Tetragonal Zr8NiPdGa2 from first principles

This crystal was built from Zr4NiGa (P4/mcc) by replacing 50% of the Ni by Cu in an ordered pattern, then replacing Cu by Pd.

How was it computed?
Structure relaxed by r2SCAN in our DFT code. Relaxed separately: the hybrid HSE06 (our DFT code) and PBEsol (our DFT code).

Computing times, on virtual CPUs of a shared Intel Xeon server
Method | k-points | One run
r2SCAN (our DFT code) | 5×5×6 | 3.2 min on 1 CPU
PBEsol (our DFT code) | 5×5×6 | 1.7 min on 1 CPU
v2-sregTM (VASP) | 5×5×6 | not given
r2SCAN (our DFT code, second run) | 5×5×6 | 2.1 min on 1 CPU
HSE06 (our DFT code) | 5×5×6 | 1.9 min on 8 CPUs
One run is the wall time to compute the 12-atom cell from scratch, at fixed geometry with those k-points, plus any analysis of its bands, orbitals and charges, which differs between methods.

r2SCAN: This metal's shear constants change too much with the k-mesh or smearing to give. The properties listed below are for a state with no moment on Ni. HSE06 tends to make a metal's bands too wide and its moments too large, so a GGA is often nearer to measurement. The density of states is a broadened average over interpolated bands, and can be 20% or more from the value at the Fermi level itself.

Where are the atoms?
The crystal is tetragonal (P422). Its primitive cell in JSON:
{"lattice_angstrom": [[6.6717, 0.0, 0.0], [0.0, 6.6717, 0.0], [0.0, 0.0, 5.3558]], "species": ["Pd", "Ni", "Ga", "Ga", "Zr", "Zr", "Zr", "Zr", "Zr", "Zr", "Zr", "Zr"], "fractional": [[0.0, 0.0, 0.25], [0.0, 0.0, 0.75], [0.5, 0.5, 0.25], [0.5, 0.5, 0.75], [0.1544, 0.338, 0.992], [0.8456, 0.662, 0.992], [0.662, 0.1544, 0.992], [0.338, 0.8456, 0.992], [0.1544, 0.662, 0.508], [0.8456, 0.338, 0.508], [0.662, 0.8456, 0.508], [0.338, 0.1544, 0.508]]}

What does the calculation predict?
Property | r2SCAN | HSE06 | PBEsol
Formation energy (eV/atom) | −0.450 | −0.439 | −0.445
Volume per atom (Å³) | 19.87 | 19.83 | 19.23
Bulk modulus (GPa) | 118 | n/a | 122
Density of states within 0.4 eV of E_F (states/eV per atom) | 1.11 | 0.87 | 1.18

It has no band gap in r2SCAN, and the states at the Fermi level are mainly Zr d. It has none in HSE06 either.

What is known of its stability?
At 0 K, PBEsol finds no imaginary vibration at the zone centre.